Relaxed structures: ReSTe

One point defect at a time was put into ReSTe: S vacancy; Te vacancy. The perfect cell has 24 atoms. Its lattice was held, and the atoms relaxed.

ReSTe (I-4m2), relaxed in PBE (VASP):
{"group": "I-4m2", "cell": {"a": 7.2, "c": 10.182}, "sites": [["Re", "8i", 0, 0.195, 0.0976], ["S", "8i", 0, 0.2576, 0.8714], ["Te", "8i", 0, 0.2554, 0.3721]]}

A neutral S vacancy in ReSTe (I-4m2), 24-atom cell, spin-polarized, relaxed in PBE (VASP):
23
Lattice="0 5.0911 -5.0911 0 5.0911 5.0911 10.1823 0 0" pbc="T T T"
Re 9.187 4.103 -4.103
S 1.311 3.778 -3.778
Te 6.369 3.819 -3.819
S 1.31 1.314 -1.314
Te 6.398 1.303 -1.303
S 3.794 3.752 -1.301
Te 8.827 3.782 -1.28
Te 1.322 6.407 -1.316
S 6.434 6.383 -1.292
Re 9.188 0.992 -0.992
Re 6.069 4.111 -0.955
Re 4.107 6.083 -0.991
Re 0.993 0.991 0.988
Re 4.111 4.114 0.977
Re 6.069 6.046 0.98
Te 3.832 1.339 1.311
S 8.872 1.314 1.307
Te 1.275 3.8 1.291
S 3.794 6.392 1.339
Te 8.827 6.371 1.309
Te 3.832 3.78 3.752
S 8.872 3.784 3.777
Re 0.993 4.103 4.1

A neutral Te vacancy in ReSTe (I-4m2), 24-atom cell, spin-polarized, relaxed in PBE (VASP):
23
Lattice="0 5.0911 -5.0911 0 5.0911 5.0911 10.1823 0 0" pbc="T T T"
S 1.319 3.812 -3.775
Te 6.371 3.804 -3.787
Te 1.366 6.411 -1.36
S 1.319 1.316 -1.279
Te 6.371 1.304 -1.287
S 3.765 3.809 -1.282
Te 8.868 3.777 -1.314
S 6.386 6.409 -1.327
Re 6.07 4.105 -0.986
Re 4.107 6.106 -0.948
Re 0.927 1 1
Re 4.107 4.143 1.015
Re 6.11 6.086 0.995
Re 9.177 9.176 0.98
S 8.843 1.294 1.294
Te 1.366 3.731 1.32
S 6.386 3.764 1.317
S 3.806 6.402 1.31
Te 8.889 6.383 1.292
Te 3.783 3.753 3.753
S 8.885 3.764 3.764
Re 0.999 4.104 4.104
Re 9.177 6.071 4.084
